Computed properties of HfNb2PtSi4 (Pm)

This crystal was modelled from HfTi2PtSi4 (Pm; itself made from TiSi by substitution) by replacing Ti by Nb.

Method
PBEsol: plane-wave DFT (VASP), gave the structure
PET-MAD-S 1.6: machine-learned potential, relaxed for itself

Computing times, on virtual CPUs of a shared server
Method | k-points | One run
PBEsol (VASP) | 8×10×6 | 3.5 min on 2 CPUs
SCAN (VASP) | 8×10×6 | 5.5 min on 4 CPUs
PET-MAD-S 1.6 | n/a | under 1 s on 1 CPU
One run is the wall time to compute the 8-atom cell from scratch, at fixed geometry with those k-points, plus any analysis of its bands, orbitals and charges, which differs between methods.

The density of states is a broadened average over interpolated bands, and can be 20% or more from the value at the Fermi level itself.

Structure
Monoclinic, Pm (No. 6), with a = 5.138 Å, b = 3.784 Å, c = 6.434 Å, β = 97.5°
Si 1b (0.796, 1/2, 0.452), 1a (0.096, 0, 0.522), 1a (0.413, 0, 0.072), 1b (0.675, 1/2, 0.006)
Nb 1b (0.315, 1/2, 0.330), 1a (0.609, 0, 0.700)
Hf 1b (0.145, 1/2, 0.819)
Pt 1a (0.951, 0, 0.099)

Properties
Formation energy (eV/atom): PBEsol gives −0.590, PET-MAD-S 1.6 gives −0.589
Volume per atom (Å³): PBEsol gives 15.50, PET-MAD-S 1.6 gives 15.73
Bulk modulus (GPa): PET-MAD-S 1.6 gives 158
Density of states at E_F (states/eV per atom): PBEsol gives 0.37

It has no band gap in PBEsol.

Stability
At 0 K, PET-MAD-S 1.6 finds no imaginary vibration in a supercell of 64 atoms.